Relaxed structures: HfZr3O8

Biaxial strain was applied to HfZr3O8 in the (110) plane. Positive strain is tensile. Indices refer to the conventional cell of the ordered crystal (I-42m). On the tetragonal axes of the simpler crystal in which Zr and Hf aren't told apart, (110) is of the type {100}. The atoms and the rest of the lattice relaxed, so that the only stress is the imposed one.

HfZr3O8 (I-42m), -1.6% biaxial strain in the (110) plane, relaxed in PBE (VASP):
{"group": "Fmm2", "cell": {"a": 7.117, "b": 7.32, "c": 10.365}, "sites": [["Hf", "4a", 0, 0, 0.4973], ["O", "8c", 0, 0.2478, 0.1492], ["O", "8c", 0, 0.2492, 0.4014], ["O", "8d", 0.2469, 0, 0.5999], ["O", "8d", 0.2486, 0, 0.3496], ["Zr", "4a", 0, 0, 0.0003], ["Zr", "8b", 0.25, 0.25, 0.2509]]}

HfZr3O8 (I-42m), -0.8% biaxial strain in the (110) plane, relaxed in PBE (VASP):
{"group": "Fmm2", "cell": {"a": 7.174, "b": 7.273, "c": 10.449}, "sites": [["Hf", "4a", 0, 0, 0.4984], ["O", "8c", 0, 0.2488, 0.151], ["O", "8c", 0, 0.249, 0.4025], ["O", "8d", 0.2475, 0, 0.5981], ["O", "8d", 0.2488, 0, 0.3486], ["Zr", "4a", 0, 0, 0.0003], ["Zr", "8b", 0.25, 0.25, 0.2505]]}

HfZr3O8 (I-42m), +0.8% biaxial strain in the (110) plane, relaxed in PBE (VASP):
{"group": "Fmm2", "cell": {"a": 7.179, "b": 7.29, "c": 10.618}, "sites": [["Hf", "4a", 0, 0, 0.5041], ["O", "8c", 0, 0.2444, 0.846], ["O", "8c", 0, 0.2497, 0.0949], ["O", "8d", 0.2451, 0, 0.4047], ["O", "8d", 0.2473, 0, 0.654], ["Zr", "4a", 0, 0, 0.998], ["Zr", "8b", 0.25, 0.25, 0.2494]]}

HfZr3O8 (I-42m), +1.6% biaxial strain in the (110) plane, relaxed in PBE (VASP):
{"group": "Fmm2", "cell": {"a": 7.131, "b": 7.348, "c": 10.702}, "sites": [["Hf", "4a", 0, 0, 0.4887], ["O", "8c", 0, 0.2322, 0.1564], ["O", "8c", 0, 0.2465, 0.9062], ["O", "8d", 0.2383, 0, 0.5942], ["O", "8d", 0.2444, 0, 0.3445], ["Zr", "4a", 0, 0, 0.0061], ["Zr", "8b", 0.25, 0.25, 0.2513]]}

HfZr3O8 (I-42m), +1.6% biaxial strain in the (110) plane, other dimensions held, relaxed in PBE (VASP):
{"group": "Fmm2", "cell": {"a": 7.232, "b": 7.348, "c": 10.702}, "sites": [["Hf", "4a", 0, 0, 0.4895], ["O", "8c", 0, 0.2339, 0.1573], ["O", "8c", 0, 0.2457, 0.907], ["O", "8d", 0.2392, 0, 0.5931], ["O", "8d", 0.242, 0, 0.3437], ["Zr", "4a", 0, 0, 0.0069], ["Zr", "8b", 0.25, 0.25, 0.2507]]}
